Crystal record: Ta5Fe2Co3C5 (Pmmn)

The starting structure is that of TaCoB (Pmmn), with the Co on one of its sites replaced by Fe, and B replaced by C.

Method
VASP relaxed the atoms and the lattice in PBE, with PBE PAW potentials (C, Fe_pv, Co, Ta_pv), a 520 eV cutoff, Gaussian smearing of 0.1 eV and 8×2×5 k-points along the computed cell's own vectors. The spins are collinear and spin–orbit coupling is left out, so no moment has an orbital part. An atom's moment is the part within a sphere round it, so the atoms' moments needn't add up to the cell's. In a test, such moments on V to Ni lay typically 0.2 to 0.4 μB from measured ordered moments. In a test, a search of spin orders like the one below ended with antiparallel spins for three in four known antiferromagnets, and with parallel ones for seven in eight ferromagnets.

Computing times, on virtual CPUs of a shared server
Method | k-points | Work | Runs | Total CPU time
PBE (VASP) | 8×2×5 | 1 cell of 30 atoms, relaxed | 5 | 12 h
A total includes any relaxation, mostly from another method's geometry, and further runs for band edges, spin states, other properties or references, whose cells and meshes can differ.

The PBE formation energy is against the pure elements, each relaxed by the same method, and has no fitted corrections. In a test on known compounds, such values lay typically 0.05 eV per atom from measured enthalpies, and over 0.18 in one case of ten. It doesn't show whether the crystal is stable against other compounds.

Results
Property | Method and value
Net spin moment of the 30-atom cell | PBE gives 3.43 μB
Formation energy | PBE gives −0.149 eV/atom
Volume | PBE gives 10.42 Å³ per atom

In PBE the state given has parallel spins, and no gap or one of under 0.1 eV. Its spins started with sizes of 3 μB on Fe and 2.5 μB on Co. The crystal was first relaxed from a start with parallel spins, and two other patterns of signs were then tried at that geometry. The first state is the one given. The nearest other had antiparallel spins that cancel, and lay within 1 meV per atom of Co of it, above or below. So small a difference leaves the true order open. The relaxation kept the symmetry of the atoms and their starting spins. Any distortions of under 0.02 Å were then averaged out.

Structure
The crystal is orthorhombic (Pmmn). Its 30-atom cell in POSCAR format:
Ta5Fe2Co3C5
1.0
3.2239 0 0
0 16.6836 0
0 0 5.8141
C Fe Co Ta
10 4 6 10
Direct
0 0.2024 0.7613
0 0.7976 0.7613
0.5 0.2976 0.2387
0.5 0.7024 0.2387
0 0.1026 0.2615
0 0.8974 0.2615
0.5 0.3974 0.7385
0.5 0.6026 0.7385
0 0.5 0.239
0.5 0 0.761
0 0.2296 0.1492
0 0.7704 0.1492
0.5 0.2704 0.8508
0.5 0.7296 0.8508
0 0.0728 0.6419
0 0.9272 0.6419
0.5 0.4272 0.3581
0.5 0.5728 0.3581
0 0 0.0058
0.5 0.5 0.9942
0 0.3214 0.5305
0 0.6786 0.5305
0.5 0.1786 0.4695
0.5 0.8214 0.4695
0 0.3764 0.0258
0 0.6236 0.0258
0.5 0.1236 0.9742
0.5 0.8764 0.9742
0 0.5 0.6469
0.5 0 0.3531

Spin moments in μB, in the same order of atoms:
PBE: 0.00 0.00 0.00 0.00 0.00 0.00 0.00 0.00 0.04 0.04 −0.11 −0.11 −0.11 −0.11 0.59 0.59 0.59 0.59 0.64 0.64 0.00 0.00 0.00 0.00 0.03 0.03 0.03 0.03 0.01 0.01